Relaxed structures: RuAl8

Films of RuAl8 were cut with (001), (100), (110) or (101) faces. Each has the bulk's composition, and bare surfaces. Indices refer to the conventional cell of the ordered crystal (I4/mmm). On the cubic axes of the simpler crystal in which Al and Ru aren't told apart, (001) is of the type {100}, (100) is of the type {110}, (110) is of the type {100} and (101) is of the type {311}. The in-plane lattice was held at the bulk's, and all atoms relaxed.

RuAl8 (I4/mmm), relaxed in PBEsol:
{"group": "I4/mmm", "cell": {"a": 8.386, "c": 3.916}, "sites": [["Al", "8h", 0.159, 0.159, 0.5], ["Al", "8i", 0, 0.324, 0], ["Ru", "2a", 0, 0, 0]]}

RuAl8 (I4/mmm), relaxed in r2SCAN+SOC:
{"group": "I4/mmm", "cell": {"a": 8.374, "c": 3.905}, "sites": [["Al", "8h", 0.1594, 0.1594, 0.5], ["Al", "8i", 0, 0.3246, 0], ["Ru", "2a", 0, 0, 0]]}

The (001) surface of RuAl8 (I4/mmm), 7.8 Å film, relaxed in r2SCAN:
36
Lattice="8.3731 0 0 0 8.3731 0 0 0 18.8684" pbc="T T F"
Al 1.399 1.399 6.382
Al 6.974 1.399 6.382
Al 1.399 6.974 6.382
Al 6.974 6.974 6.382
Al 4.187 1.741 6.476
Al 1.741 4.187 6.476
Al 6.632 4.187 6.476
Al 4.187 6.632 6.476
Ru 4.187 4.187 7.212
Al 2.793 0 8.298
Al 5.58 0 8.298
Al 0 2.793 8.298
Al 0 5.58 8.298
Ru 0 0 8.395
Al 2.804 2.804 8.644
Al 5.569 2.804 8.644
Al 2.804 5.569 8.644
Al 5.569 5.569 8.644
Al 1.383 1.383 10.224
Al 6.99 1.383 10.224
Al 1.383 6.99 10.224
Al 6.99 6.99 10.224
Ru 4.187 4.187 10.473
Al 4.187 1.393 10.57
Al 1.393 4.187 10.57
Al 6.98 4.187 10.57
Al 4.187 6.98 10.57
Ru 0 0 11.656
Al 2.446 0 12.392
Al 5.928 0 12.392
Al 0 2.446 12.392
Al 0 5.928 12.392
Al 2.787 2.787 12.486
Al 5.586 2.787 12.486
Al 2.787 5.586 12.486
Al 5.586 5.586 12.486

The (001) surface of RuAl8 (I4/mmm), 7.8 Å film, relaxed in PBEsol:
36
Lattice="8.3855 0 0 0 8.3855 0 0 0 18.8684" pbc="T T F"
Al 1.39 1.39 6.364
Al 6.996 1.39 6.364
Al 1.39 6.996 6.364
Al 6.996 6.996 6.364
Al 4.193 1.755 6.454
Al 1.755 4.193 6.454
Al 6.631 4.193 6.454
Al 4.193 6.631 6.454
Ru 4.193 4.193 7.206
Al 2.793 0 8.291
Al 5.593 0 8.291
Al 0 2.793 8.291
Al 0 5.593 8.291
Ru 0 0 8.413
Al 2.81 2.81 8.652
Al 5.575 2.81 8.652
Al 2.81 5.575 8.652
Al 5.575 5.575 8.652
Al 1.382 1.382 10.217
Al 7.003 1.382 10.217
Al 1.382 7.003 10.217
Al 7.003 7.003 10.217
Ru 4.193 4.193 10.455
Al 4.193 1.4 10.577
Al 1.4 4.193 10.577
Al 6.986 4.193 10.577
Al 4.193 6.986 10.577
Ru 0 0 11.662
Al 2.438 0 12.414
Al 5.948 0 12.414
Al 0 2.438 12.414
Al 0 5.948 12.414
Al 2.803 2.803 12.505
Al 5.583 2.803 12.505
Al 2.803 5.583 12.505
Al 5.583 5.583 12.505

The (001) surface of RuAl8 (I4/mmm), 7.8 Å film, relaxed in r2SCAN+SOC:
36
Lattice="8.3743 0 0 0 8.3743 0 0 0 18.8684" pbc="T T F"
Al 1.399 1.399 6.38
Al 6.975 1.399 6.38
Al 1.399 6.975 6.38
Al 6.975 6.975 6.38
Al 4.187 1.741 6.477
Al 1.741 4.187 6.477
Al 6.633 4.187 6.477
Al 4.187 6.633 6.477
Ru 4.187 4.187 7.214
Al 2.792 0 8.298
Al 5.582 0 8.298
Al 0 2.792 8.298
Al 0 5.582 8.298
Ru 0 0 8.394
Al 2.804 2.804 8.645
Al 5.57 2.804 8.645
Al 2.804 5.57 8.645
Al 5.57 5.57 8.645
Al 1.383 1.383 10.224
Al 6.991 1.383 10.224
Al 1.383 6.991 10.224
Al 6.991 6.991 10.224
Ru 4.187 4.187 10.474
Al 4.187 1.395 10.57
Al 1.395 4.187 10.57
Al 6.979 4.187 10.57
Al 4.187 6.979 10.57
Ru 0 0 11.654
Al 2.446 0 12.391
Al 5.928 0 12.391
Al 0 2.446 12.391
Al 0 5.928 12.391
Al 2.788 2.788 12.489
Al 5.586 2.788 12.489
Al 2.788 5.586 12.489
Al 5.586 5.586 12.489

The (100) surface of RuAl8 (I4/mmm), 12.6 Å film, relaxed in r2SCAN:
27
Lattice="3.9057 0 0 0 8.3731 0 0 0 24.343" pbc="T T F"
Al 0 2.851 6.633
Al 0 5.522 6.633
Al 0 0 6.685
Ru 1.953 4.187 7.829
Al 1.953 1.486 8.026
Al 1.953 6.887 8.026
Al 0 2.876 9.295
Al 0 5.497 9.295
Al 0 0 9.481
Al 1.953 4.187 10.629
Al 1.953 1.363 10.834
Al 1.953 7.01 10.834
Ru 0 0 12.172
Al 0 2.76 12.172
Al 0 5.613 12.172
Al 1.953 1.363 13.509
Al 1.953 7.01 13.509
Al 1.953 4.187 13.714
Al 0 0 14.862
Al 0 2.876 15.048
Al 0 5.497 15.048
Al 1.953 1.486 16.317
Al 1.953 6.887 16.317
Ru 1.953 4.187 16.514
Al 0 0 17.658
Al 0 2.851 17.71
Al 0 5.522 17.71

The (100) surface of RuAl8 (I4/mmm), 12.6 Å film, relaxed in PBEsol:
27
Lattice="3.9157 0 0 0 8.3855 0 0 0 24.343" pbc="T T F"
Al 0 2.862 6.618
Al 0 5.523 6.618
Al 0 0 6.682
Ru 1.958 4.193 7.825
Al 1.958 1.499 8.016
Al 1.958 6.886 8.016
Al 0 2.885 9.285
Al 0 5.501 9.285
Al 0 0 9.482
Al 1.958 4.193 10.624
Al 1.958 1.363 10.836
Al 1.958 7.022 10.836
Ru 0 0 12.172
Al 0 2.763 12.172
Al 0 5.622 12.172
Al 1.958 1.363 13.507
Al 1.958 7.022 13.507
Al 1.958 4.193 13.719
Al 0 0 14.861
Al 0 2.885 15.058
Al 0 5.501 15.058
Al 1.958 1.499 16.327
Al 1.958 6.886 16.327
Ru 1.958 4.193 16.518
Al 0 0 17.661
Al 0 2.862 17.725
Al 0 5.523 17.725

The (100) surface of RuAl8 (I4/mmm), 12.6 Å film, relaxed in r2SCAN+SOC:
27
Lattice="3.9051 0 0 0 8.3743 0 0 0 24.343" pbc="T T F"
Al 0 2.852 6.635
Al 0 5.522 6.635
Al 0 0 6.686
Ru 1.953 4.187 7.832
Al 1.953 1.487 8.027
Al 1.953 6.888 8.027
Al 0 2.877 9.297
Al 0 5.498 9.297
Al 0 0 9.481
Al 1.953 4.187 10.633
Al 1.953 1.362 10.834
Al 1.953 7.012 10.834
Ru 0 0 12.172
Al 0 2.76 12.172
Al 0 5.614 12.172
Al 1.953 1.362 13.509
Al 1.953 7.012 13.509
Al 1.953 4.187 13.71
Al 0 0 14.862
Al 0 2.877 15.046
Al 0 5.498 15.046
Al 1.953 1.487 16.316
Al 1.953 6.888 16.316
Ru 1.953 4.187 16.511
Al 0 0 17.657
Al 0 2.852 17.708
Al 0 5.522 17.708

The (110) surface of RuAl8 (I4/mmm), 11.9 Å film, relaxed in r2SCAN:
18
Lattice="3.9057 0 0 -1.9529 5.9206 0 0 0 22.7755" pbc="T T F"
Al 0 0 6.337
Al 1.953 1.949 6.502
Al 0 3.972 6.502
Ru 1.953 0 8.447
Al 0 1.838 8.379
Al 1.953 4.082 8.379
Al 0 0 10.316
Al 1.953 1.921 10.324
Al 0 4 10.324
Al 1.953 0 12.459
Al 0 1.921 12.452
Al 1.953 4 12.452
Ru 0 0 14.328
Al 1.953 1.838 14.396
Al 0 4.082 14.396
Al 0 1.949 16.274
Al 1.953 3.972 16.274
Al 1.953 0 16.438

The (110) surface of RuAl8 (I4/mmm), 11.9 Å film, relaxed in PBEsol:
18
Lattice="3.9157 0 0 -1.9579 5.9295 0 0 0 22.7755" pbc="T T F"
Al 0 0 6.301
Al 1.958 1.945 6.486
Al 0 3.984 6.486
Al 0 1.824 8.361
Al 1.958 4.105 8.361
Ru 1.958 0 8.453
Al 0 0 10.31
Al 1.958 1.923 10.314
Al 0 4.006 10.314
Al 1.958 0 12.465
Al 0 1.923 12.462
Al 1.958 4.006 12.462
Ru 0 0 14.322
Al 1.958 1.824 14.414
Al 0 4.105 14.414
Al 0 1.945 16.289
Al 1.958 3.984 16.289
Al 1.958 0 16.475

The (110) surface of RuAl8 (I4/mmm), 11.9 Å film, relaxed in r2SCAN+SOC:
18
Lattice="3.9051 0 0 -1.9526 5.9215 0 0 0 22.7755" pbc="T T F"
Al 0 0 6.34
Al 1.953 1.95 6.502
Al 0 3.972 6.502
Ru 1.953 0 8.448
Al 0 1.839 8.38
Al 1.953 4.083 8.38
Al 0 0 10.317
Al 1.953 1.921 10.325
Al 0 4.001 10.325
Al 1.953 0 12.459
Al 0 1.921 12.451
Al 1.953 4.001 12.451
Ru 0 0 14.328
Al 1.953 1.839 14.395
Al 0 4.083 14.395
Al 0 1.95 16.273
Al 1.953 3.972 16.273
Al 1.953 0 16.435

The (101) surface of RuAl8 (I4/mmm), 14.2 Å film, relaxed in r2SCAN:
36
Lattice="6.2344 -0.0001 0 -0.6116 6.2043 0 0 0 26.0554" pbc="T T F"
Al 1.115 0.809 6.603
Al 3.286 2.672 6.603
Al 4.927 5.015 6.603
Al 0.552 3.172 7.609
Al 2.52 5.344 7.609
Ru 5.047 1.076 7.904
Al 0.024 5.628 8.915
Al 2.62 1.476 8.959
Al 4.411 3.452 8.959
Al 0.005 1.837 10.045
Al 3.795 6.019 10.045
Al 1.975 3.86 10.078
Al 1.974 0.198 11.28
Ru 3.818 2.19 11.255
Al 5.62 4.22 11.28
Al 5.61 0.566 12.409
Al 1.401 2.596 12.453
Al 3.177 4.555 12.453
Al 3.177 0.986 13.603
Al 4.953 2.945 13.603
Al 0.744 4.975 13.647
Al 0.735 1.321 14.776
Ru 2.536 3.351 14.801
Al 4.38 5.343 14.776
Al 4.379 1.681 15.977
Al 0.115 3.704 16.011
Al 1.948 5.727 16.011
Al 1.943 2.089 17.096
Al 3.734 4.066 17.096
Al -0.516 6.117 17.14
Ru 1.308 4.465 18.151
Al 3.834 0.197 18.446
Al 5.803 2.369 18.446
Al 1.427 0.526 19.452
Al 3.069 2.869 19.452
Al 5.239 4.732 19.452

The (101) surface of RuAl8 (I4/mmm), 14.2 Å film, relaxed in PBEsol:
36
Lattice="6.2443 -0.0007 0 -0.6131 6.2142 0 0 0 26.0554" pbc="T T F"
Al 1.127 0.8 6.59
Al 3.351 2.622 6.574
Al 4.946 5.014 6.59
Al 0.556 3.169 7.58
Al 2.532 5.35 7.58
Ru 5.07 1.063 7.896
Al 0.032 5.629 8.914
Al 2.636 1.472 8.951
Al 4.424 3.445 8.951
Al 0.009 1.836 10.039
Al 3.805 6.024 10.039
Al 1.99 3.855 10.071
Al 1.989 0.2 11.278
Ru 3.834 2.184 11.251
Al 5.627 4.215 11.278
Al 5.618 0.567 12.41
Al 1.411 2.601 12.452
Al 3.181 4.554 12.452
Al 3.183 0.995 13.604
Al 4.953 2.948 13.604
Al 0.746 4.982 13.645
Al 0.737 1.335 14.777
Ru 2.53 3.365 14.804
Al 4.375 5.349 14.777
Al 4.374 1.695 15.985
Al 0.11 3.714 16.016
Al 1.946 5.739 16.016
Al 1.94 2.104 17.104
Al 3.728 4.077 17.104
Al -0.526 6.135 17.141
Ru 1.294 4.486 18.159
Al 3.832 0.2 18.475
Al 5.808 2.38 18.475
Al 1.418 0.535 19.465
Al 3.013 2.927 19.481
Al 5.237 4.749 19.465

The (101) surface of RuAl8 (I4/mmm), 14.2 Å film, relaxed in r2SCAN+SOC:
36
Lattice="6.2352 0 0 -0.6115 6.2051 0 0 0 26.0554" pbc="T T F"
Al 1.115 0.809 6.602
Al 3.284 2.674 6.603
Al 4.928 5.016 6.602
Al 0.551 3.173 7.608
Al 2.52 5.346 7.608
Ru 5.047 1.077 7.902
Al 0.023 5.63 8.915
Al 2.62 1.476 8.959
Al 4.411 3.453 8.959
Al 0.005 1.838 10.044
Al 3.795 6.02 10.044
Al 1.975 3.861 10.079
Al 1.974 0.198 11.28
Ru 3.818 2.191 11.254
Al 5.62 4.221 11.28
Al 5.611 0.566 12.408
Al 1.401 2.596 12.453
Al 3.177 4.556 12.453
Al 3.178 0.986 13.602
Al 4.954 2.946 13.602
Al 0.745 4.976 13.647
Al 0.735 1.321 14.776
Ru 2.537 3.351 14.801
Al 4.381 5.344 14.776
Al 4.381 1.681 15.977
Al 0.116 3.704 16.011
Al 1.949 5.727 16.011
Al 1.944 2.089 17.096
Al 3.736 4.066 17.096
Al -0.515 6.117 17.141
Ru 1.309 4.465 18.153
Al 3.835 0.196 18.447
Al 5.805 2.369 18.447
Al 1.428 0.526 19.453
Al 3.071 2.868 19.453
Al 5.24 4.733 19.453
